Relaxed structures: Ni3Cu

Superlattices of Ni3Cu and Co3Cu were built with (100) interfaces. Each has n planes of Ni and then n of Co, and n was varied. Indices refer to the conventional cell of the ordered crystal (Imm2). On the hexagonal axes of the simpler crystal in which Ni and Cu aren't told apart, (100) is of the type {11-20}. Each stands free: its atoms and lattice relaxed, so the two kinds of layer share one in-plane lattice. The two pure crystals are given unstrained, in the same structure.

Ni3Cu (Imm2), spin-polarized, relaxed in PBEsol (VASP):
{"group": "Imm2", "cell": {"a": 2.456, "b": 8.079, "c": 4.278}, "sites": [["Cu", "2b", 0, 0.5, 0.9966], ["Ni", "2a", 0, 0, 0.9986], ["Ni", "4d", 0, 0.2525, 0.3281]]}

Co3Ni3Cu2 (Pmm2), 1 + 1 superlattice, spin-polarized, relaxed in PBEsol (VASP):
{"group": "Pmm2", "cell": {"a": 2.445, "b": 8.074, "c": 4.306}, "sites": [["Co", "1a", 0, 0, 0.9938], ["Co", "2g", 0, 0.2514, 0.6725], ["Cu", "1b", 0, 0.5, 0.0081], ["Cu", "1c", 0.5, 0, 0.4971], ["Ni", "1d", 0.5, 0.5, 0.5086], ["Ni", "2h", 0.5, 0.2461, 0.1722]]}
